Fe3Mn4Pt (I4/mmm)

This crystal was derived from Fe3Co4Pt (I4/mmm; itself made from CoFe by substitution) by replacing Co by Mn.

Method
VASP relaxed the cell in LDA, with PBE PAW potentials (Mn_pv, Fe, Pt), a 500 eV cutoff, Gaussian smearing of 0.1 eV.

Computing times, on virtual CPUs of a shared server
Method | k-points | One run
LDA (VASP) | 9×9×9 | 1.8 min on 2 CPUs
r2SCAN (VASP) | 9×9×9 | 5.5 min on 2 CPUs
One run is the wall time to compute the 8-atom cell from scratch, at fixed geometry with those k-points, plus any analysis of its bands, orbitals and charges, which differs between methods.

The cell's proportions changed by 24% as it relaxed. The properties listed below are for a state with no moment on Fe or Mn. The formation energy's elemental references include antiferromagnetic fcc Mn. The density of states is a broadened average over interpolated bands, and can be 20% or more from the value at the Fermi level itself. A review of the runs doubts the density of states and formation energy, as a missing or small moment may come from starting with too little spin, or none.

Structure
data_Fe3Mn4Pt
_symmetry_space_group_name_H-M 'I4/mmm'
_symmetry_Int_Tables_number 139
_cell_length_a 3.486
_cell_length_b 3.486
_cell_length_c 13.846
_cell_angle_alpha 90
_cell_angle_beta 90
_cell_angle_gamma 90
loop_
_atom_site_label
_atom_site_fract_x
_atom_site_fract_y
_atom_site_fract_z
Fe1 0 0 0.2498
Fe2 0 0 0.5
Mn1 0 0.5 0.1319
Pt1 0 0 0

Properties
Property | LDA
Formation energy (eV/atom) | −0.079
Volume per atom (Å³) | 10.52
Density of states at E_F (states/eV per atom) | 1.50

It has no band gap in LDA, and the states at the Fermi level are mainly Mn d and Fe d. The machine-learned potential SevenNet-l3i5 has no result, as it relaxes the parent to another structure.